Orthorhombic SnWS3Se from first principles

SnWS3Se was built from SnPtS3Se (Ima2; itself made from SnS2 by substitution) by replacing Pt by W.

Method
Structure relaxed by r2SCAN in the program VASP. Relaxed separately: PBEsol (GPAW) and the machine-learned potential SevenNet-0.

Computing times, on virtual CPUs of a shared server
Method | k-points | One run
r2SCAN (VASP) | 6×6×6 | not given
r2SCAN (GPAW) | 6×6×6 | 16 min on 8 CPUs
PBEsol (GPAW) | 6×6×6 | 6.5 min on 8 CPUs
HSEsol (VASP) | 3×3×3 | not given
SevenNet-0 | n/a | under 1 s on 1 CPU
One run is the wall time to compute the 12-atom cell from scratch, at fixed geometry with those k-points, plus any analysis of its bands, orbitals and charges, which differs between methods.

A machine-learned potential finds that this structure, once disturbed, distorts and gains at least 11 meV per atom. The density of states is a broadened average over interpolated bands, and can be 20% or more from the value at the Fermi level itself. The formation energy's elemental references include the S8 molecule.

Structure
The crystal is orthorhombic (Ima2). Its primitive cell in POSCAR format:
SnWS3Se
1.0
-3.9226 -5.3952 -3.4108
3.9226 5.3952 -3.4108
3.9226 -5.3952 3.4108
S Se Sn W
6 2 2 2
Direct
0.4511 0.2328 0.7183
0.5005 0.2728 0.2852
0.5005 0.7153 0.7276
0.5145 0.7328 0.2817
0.9877 0.2153 0.7148
0.9877 0.7728 0.2724
0.0115 0.7769 0.7347
0.0422 0.2769 0.2653
0.7535 0.7535 0
0.7535 0.2535 0.5
0.2541 0.2486 0.5055
0.7432 0.7486 0.4945

Stability
At 0 K, SevenNet-0 finds it unstable, with imaginary vibration at the zone centre (down to 74i cm⁻¹).

Properties
Property | r2SCAN | PBEsol | SevenNet-0
Formation energy (eV/atom) | −0.459 | −0.440 | −0.498
Volume per atom (Å³) | 24.06 | 23.40 | 23.56
Density of states within 0.4 eV of E_F (states/eV per atom) | 0.36 | 0.39 | n/a

It has no band gap in r2SCAN, and the states at the Fermi level are mainly W d and S p.